Relaxed structures: LaZr2NbO8

One point defect at a time was put into LaZr2NbO8: O vacancy (3-fold site); Zr vacancy (8-fold site); Zr vacancy (4-fold site). The perfect cell has 24 atoms. Its lattice was held, and the atoms relaxed.

LaZr2NbO8 (C2), relaxed in r2SCAN (VASP):
{"group": "C2", "cell": {"a": 7.484, "b": 10.722, "c": 5.292, "beta": 135.0}, "sites": [["La", "2b", 0, 0.75, 0.5], ["Nb", "2a", 0, 0.5, 0], ["O", "4c", 0.1669, 0.1436, 0.3928], ["O", "4c", 0.2013, 0.5931, 0.9794], ["O", "4c", 0.222, 0.4069, 0.4235], ["O", "4c", 0.226, 0.8564, 0.059], ["Zr", "2a", 0, 0, 0], ["Zr", "2b", 0, 0.25, 0.5]]}

LaZr2NbO8 (started in C2), relaxed in PBEsol (VASP) (doubtful: it relaxed to a cell whose proportions differ from the given one's by over 8%):
{"group": "I-4", "cell": {"a": 5.258, "c": 10.641}, "sites": [["La", "2c", 0, 0.5, 0.25], ["Nb", "2b", 0, 0, 0.5], ["O", "8g", 0.1706, 0.2269, 0.8573], ["O", "8g", 0.2043, 0.7784, 0.4057], ["Zr", "2a", 0, 0, 0], ["Zr", "2d", 0, 0.5, 0.75]]}

A neutral O vacancy (3-fold site) in LaZr2NbO8 (C2), 24-atom cell, relaxed in r2SCAN (VASP):
23
Lattice="-2.6458 2.6458 5.3611 2.6458 -2.6458 5.3611 5.2917 5.2917 0" pbc="T T T"
Zr 5.159 4.945 0.5
O 1.191 1.312 0.988
O 4.036 3.649 1.781
La 2.502 5.232 2.889
Zr 5.456 2.825 3.008
O 1.377 1.887 3.871
O 1.412 -1.092 4.086
O 4.008 1.497 4.111
O -1.352 1.683 4.177
O 4.124 4.121 4.531
Nb 0.089 0.374 4.872
Nb 5.082 -0.022 5.252
Zr 2.795 2.57 5.517
O 1.185 4.054 5.57
O 1.384 1.178 6.358
O 4 1.142 6.633
O 3.99 6.364 6.695
O 6.52 3.744 6.771
O 3.188 3.708 7.251
Zr 2.512 -0.271 7.832
La 0.147 2.757 7.86
O 2.056 1.632 9.038
O 3.842 4.017 9.881

A neutral O vacancy (3-fold site) in LaZr2NbO8 (C2), 24-atom cell, relaxed in PBEsol (VASP):
23
Lattice="-2.6289 2.6289 5.3207 2.6289 -2.6289 5.3207 5.2577 5.2577 0" pbc="T T T"
Zr 5.12 4.941 0.494
O 1.187 1.312 0.989
O 3.972 3.613 1.716
La 2.489 5.217 2.872
Zr 5.414 2.843 2.985
O 1.338 1.801 3.859
O 1.435 -1.11 4.091
O 3.985 1.49 4.084
O -1.329 1.646 4.142
O 4.107 4.079 4.483
Nb 0.092 0.367 4.874
Nb 5.072 0.006 5.226
Zr 2.783 2.566 5.487
O 1.195 4.011 5.503
O 1.369 1.163 6.333
O 3.963 1.135 6.606
O 3.985 6.301 6.617
O 6.436 3.766 6.697
O 3.176 3.696 7.188
Zr 2.492 -0.256 7.755
La 0.135 2.731 7.822
O 2.045 1.618 8.974
O 3.825 4.004 9.778

A neutral Zr vacancy (8-fold site) in LaZr2NbO8 (C2), 24-atom cell, relaxed in r2SCAN (VASP):
23
Lattice="-2.6458 2.6458 5.3611 2.6458 -2.6458 5.3611 5.2917 5.2917 0" pbc="T T T"
Nb 2.646 2.646 0.121
O 1.266 1.558 1.059
O 4.026 3.733 1.059
La 2.31 0.205 2.728
La 2.981 5.087 2.728
O 3.82 2.145 3.509
O 1.472 3.147 3.509
O -0.438 1.205 3.645
O 5.73 4.087 3.645
Zr 2.646 2.646 5.122
O 1.778 0.812 5.182
O 3.514 4.48 5.182
Nb 0 0 5.302
O 4.146 1.411 6.188
O 1.146 3.881 6.188
O -0.879 1.04 6.656
O 6.171 4.252 6.656
Zr 2.619 -0.048 7.581
Zr 2.673 5.34 7.581
O 1.728 1.793 7.845
O 3.564 3.499 7.845
O 1.567 1.716 9.308
O 3.725 3.575 9.308

A neutral Zr vacancy (8-fold site) in LaZr2NbO8 (C2), 24-atom cell, relaxed in PBEsol (VASP):
23
Lattice="-2.6289 2.6289 5.3207 2.6289 -2.6289 5.3207 5.2577 5.2577 0" pbc="T T T"
Nb 2.629 2.629 0.113
O 1.251 1.528 1.025
O 4.007 3.73 1.025
La 2.283 0.222 2.715
La 2.975 5.036 2.715
O 3.802 2.146 3.492
O 1.456 3.112 3.492
O -0.418 1.2 3.623
O 5.676 4.058 3.623
Zr 2.629 2.629 5.098
O 1.791 0.783 5.157
O 3.467 4.475 5.157
Nb 0 0 5.254
O 4.115 1.395 6.167
O 1.142 3.863 6.167
O -0.87 1.044 6.619
O 6.128 4.214 6.619
Zr 2.597 -0.043 7.489
Zr 2.66 5.301 7.489
O 1.704 1.794 7.779
O 3.553 3.464 7.779
O 1.553 1.713 9.229
O 3.705 3.545 9.229
